Relaxed structures: RbPdF6

The outermost plane of F on both faces of a (11-20) film of RbPdF6 was replaced by Cl or Br. The film has 16 atoms in its cell. They relaxed, at the in-plane lattice that an earlier step gave it.

A (11-20) film of RbPdF6, about 8 Å thick (on the ordered crystal's own axes), relaxed in PBEsol:
16
Lattice="5.1088 0 0 -1.3979 6.5653 0 0 0 19.4799" pbc="T T F"
F 3.741 0.63 6.463
F -0.031 5.935 6.463
Pd 2.554 0 7.76
F 1.736 1.698 7.759
F 1.975 4.867 7.759
Rb -0.699 3.283 7.929
F 3.745 0.622 9.083
F -0.034 5.943 9.083
F 0.665 2.66 10.397
F 3.046 3.905 10.397
Rb 0 0 11.55
F 2.674 1.585 11.721
Pd 1.855 3.283 11.72
F 1.037 4.981 11.721
F 0.668 2.652 13.017
F 3.042 3.913 13.017

A (11-20) film of RbPdF6, about 8 Å thick (on the ordered crystal's own axes), with Cl for the outermost F, relaxed in PBEsol:
16
Lattice="5.1088 0 0 -1.3979 6.5653 0 0 0 19.5545" pbc="T T F"
Cl 3.977 0.72 5.852
Cl -0.267 5.845 5.852
Pd 2.554 0 7.433
F 1.773 1.747 7.479
F 1.938 4.819 7.479
Rb -0.699 3.283 8.361
F 3.772 0.575 8.799
F -0.061 5.991 8.799
F 0.638 2.708 10.756
F 3.073 3.857 10.756
Rb 0 0 11.194
F 2.637 1.536 12.076
Pd 1.855 3.283 12.121
F 1.074 5.029 12.076
Cl 0.432 2.563 13.703
Cl 3.278 4.003 13.703

A (11-20) film of RbPdF6, about 8 Å thick (on the ordered crystal's own axes), with Br for the outermost F, relaxed in PBEsol:
16
Lattice="5.1088 0 0 -1.3979 6.5653 0 0 0 19.5545" pbc="T T F"
Br 3.997 0.856 5.663
Br -0.286 5.71 5.663
Pd 2.554 0 7.36
F 1.692 1.717 7.385
F 2.019 4.848 7.385
Rb -0.699 3.283 8.47
F 3.746 0.63 8.74
F -0.035 5.936 8.74
F 0.664 2.653 10.814
F 3.047 3.912 10.814
Rb 0 0 11.084
F 2.718 1.565 12.17
Pd 1.855 3.283 12.195
F 0.993 5 12.17
Br 0.413 2.427 13.891
Br 3.298 4.138 13.891
